Relaxed structures: Bi4TeSe

The amount of Br in Bi4TeSe was varied, by putting it in place of one Te atom in cells of 36 and 24 atoms. In each cell the atoms and the lattice relaxed.

Br substituting for Te in Bi4TeSe (P-3m1), 16.7% Br, relaxed in PBEsol (VASP):
{"group": "P31m", "cell": {"a": 7.407, "c": 24.241}, "sites": [["Bi", "1a", 0, 0, 0.1285], ["Bi", "1a", 0, 0, 0.8781], ["Bi", "2b", "1/3", "2/3", 0.1264], ["Bi", "2b", "1/3", "2/3", 0.8747], ["Bi", "3c", 0, 0.3317, 0.0517], ["Bi", "3c", 0, 0.3328, 0.2828], ["Bi", "3c", 0, 0.3346, 0.5351], ["Bi", "3c", 0, 0.653, 0.7177], ["Bi", "3c", 0, 0.6636, 0.4613], ["Bi", "3c", 0, 0.6638, 0.9502], ["Br", "1a", 0, 0, 0.6444], ["Se", "3c", 0, 0.3405, 0.7841], ["Se", "3c", 0, 0.6682, 0.2136], ["Te", "1a", 0, 0, 0.3598], ["Te", "2b", "1/3", "2/3", 0.3606], ["Te", "2b", "1/3", "2/3", 0.638]]}

Br substituting for Te in Bi4TeSe (P-3m1), 25% Br, relaxed in PBEsol (VASP):
24
Lattice="4.2852 0 0 -2.1426 3.7111 0 0 0 48.3008" pbc="T T T"
Bi 0 2.474 1.121
Bi 0 0 2.877
Se 2.143 1.237 5.265
Bi 0 2.474 6.746
Br 0 0 8.593
Bi 2.143 1.237 11.353
Bi 0 2.474 13.106
Te 0 0 15.54
Bi 2.143 1.237 17.413
Se 0 2.474 19.082
Bi 0 0 21.169
Bi 2.143 1.237 23.007
Bi 0 2.474 25.405
Bi 0 0 27.242
Se 2.143 1.237 29.32
Bi 0 2.474 31
Te 0 0 32.881
Bi 2.143 1.237 35.301
Bi 0 2.474 37.098
Te 0 0 39.521
Bi 2.143 1.237 41.398
Se 0 2.474 43.076
Bi 0 0 45.138
Bi 2.143 1.237 46.956
